Relaxed structures: Bi2O2Se

In Bi2O2Se, a fraction x of the Bi atoms was replaced by Sc. Every composition used one cell of 10 atoms with 4 of these sites, and the atoms and the lattice relaxed.

Bi2O2Se (Fmmm), relaxed in PBEsol (our DFT code):
{"group": "Fmmm", "cell": {"a": 5.475, "b": 5.481, "c": 12.154}, "sites": [["Bi", "8i", 0, 0, 0.3541], ["O", "8f", 0.25, 0.25, 0.25], ["Se", "4a", 0, 0, 0]]}

Bi2O2Se (Fmmm), relaxed in rev-vdW-DF2 (VASP):
{"group": "Fmmm", "cell": {"a": 5.521, "b": 5.527, "c": 12.28}, "sites": [["Bi", "8i", 0, 0, 0.3537], ["O", "8f", 0.25, 0.25, 0.25], ["Se", "4a", 0, 0, 0]]}

Bi2O2Se (Fmmm), relaxed in r2SCAN (our DFT code):
{"group": "Fmmm", "cell": {"a": 5.503, "b": 5.507, "c": 12.29}, "sites": [["Bi", "8i", 0, 0, 0.3524], ["O", "8f", 0.25, 0.25, 0.25], ["Se", "4a", 0, 0, 0]]}

Bi2O2Se (Fmmm), relaxed in PBE (CP2K):
{"group": "Fmmm", "cell": {"a": 5.589, "b": 5.594, "c": 12.486}, "sites": [["Bi", "8i", 0, 0, 0.3532], ["O", "8f", 0.25, 0.25, 0.25], ["Se", "4a", 0, 0, 0]]}

ScBi3O4Se2 (Amm2), unstable to distortion according to a learned potential, relaxed in PBEsol (our DFT code):
{"group": "Amm2", "cell": {"a": 5.392, "b": 5.387, "c": 11.991}, "sites": [["Bi", "2a", 0, 0, 0.645], ["Bi", "2b", 0.5, 0, 0.1503], ["Bi", "2b", 0.5, 0, 0.8611], ["O", "8f", 0.2431, 0.2434, 0.2547], ["Sc", "2a", 0, 0, 0.3331], ["Se", "2a", 0, 0, 0.995], ["Se", "2b", 0.5, 0, 0.4966]]}

ScBiO2Se (Cmcm), unstable to distortion according to a learned potential, relaxed in PBEsol (our DFT code):
{"group": "Cmcm", "cell": {"a": 5.338, "b": 11.791, "c": 5.283}, "sites": [["Bi", "4c", 0, 0.112, 0.25], ["O", "8e", 0.2394, 0.5, 0], ["Sc", "4c", 0, 0.4217, 0.25], ["Se", "4c", 0, 0.2505, 0.75]]}

ScBiO2Se (Cmcm), unstable to distortion according to a learned potential, relaxed in rev-vdW-DF2 (VASP):
{"group": "Cmcm", "cell": {"a": 5.381, "b": 11.875, "c": 5.326}, "sites": [["Bi", "4c", 0, 0.1117, 0.25], ["O", "8e", 0.239, 0.5, 0], ["Sc", "4c", 0, 0.4214, 0.25], ["Se", "4c", 0, 0.25, 0.75]]}

ScBiO2Se (Cmcm), unstable to distortion according to a learned potential, relaxed in r2SCAN (our DFT code):
{"group": "Cmcm", "cell": {"a": 5.363, "b": 11.893, "c": 5.318}, "sites": [["Bi", "4c", 0, 0.11, 0.25], ["O", "8e", 0.2399, 0.5, 0], ["Sc", "4c", 0, 0.422, 0.25], ["Se", "4c", 0, 0.2498, 0.75]]}

ScBiO2Se (Cmcm), unstable to distortion according to a learned potential, relaxed in PBE (CP2K):
{"group": "Cmcm", "cell": {"a": 5.434, "b": 12.123, "c": 5.379}, "sites": [["Bi", "4c", 0, 0.1138, 0.25], ["O", "8e", 0.2378, 0.5, 0], ["Sc", "4c", 0, 0.4262, 0.25], ["Se", "4c", 0, 0.2506, 0.75]]}

Sc3BiO4Se2 (Amm2), unstable to distortion according to a learned potential, relaxed in PBEsol (our DFT code):
{"group": "Amm2", "cell": {"a": 5.187, "b": 5.184, "c": 11.526}, "sites": [["Bi", "2a", 0, 0, 0.3618], ["O", "8f", 0.2548, 0.2463, 0.7445], ["Sc", "2a", 0, 0, 0.6621], ["Sc", "2b", 0.5, 0, 0.158], ["Sc", "2b", 0.5, 0, 0.8291], ["Se", "2a", 0, 0, 0.0052], ["Se", "2b", 0.5, 0, 0.5056]]}

Sc2O2Se (I4/mmm), relaxed in PBEsol (our DFT code):
{"group": "I4/mmm", "cell": {"a": 3.584, "c": 11.221}, "sites": [["O", "4d", 0, 0.5, 0.25], ["Sc", "4e", 0, 0, 0.3402], ["Se", "2a", 0, 0, 0]]}

Sc2O2Se (I4/mmm), relaxed in rev-vdW-DF2 (VASP):
{"group": "I4/mmm", "cell": {"a": 3.61, "c": 11.296}, "sites": [["O", "4d", 0, 0.5, 0.25], ["Sc", "4e", 0, 0, 0.3405], ["Se", "2a", 0, 0, 0]]}
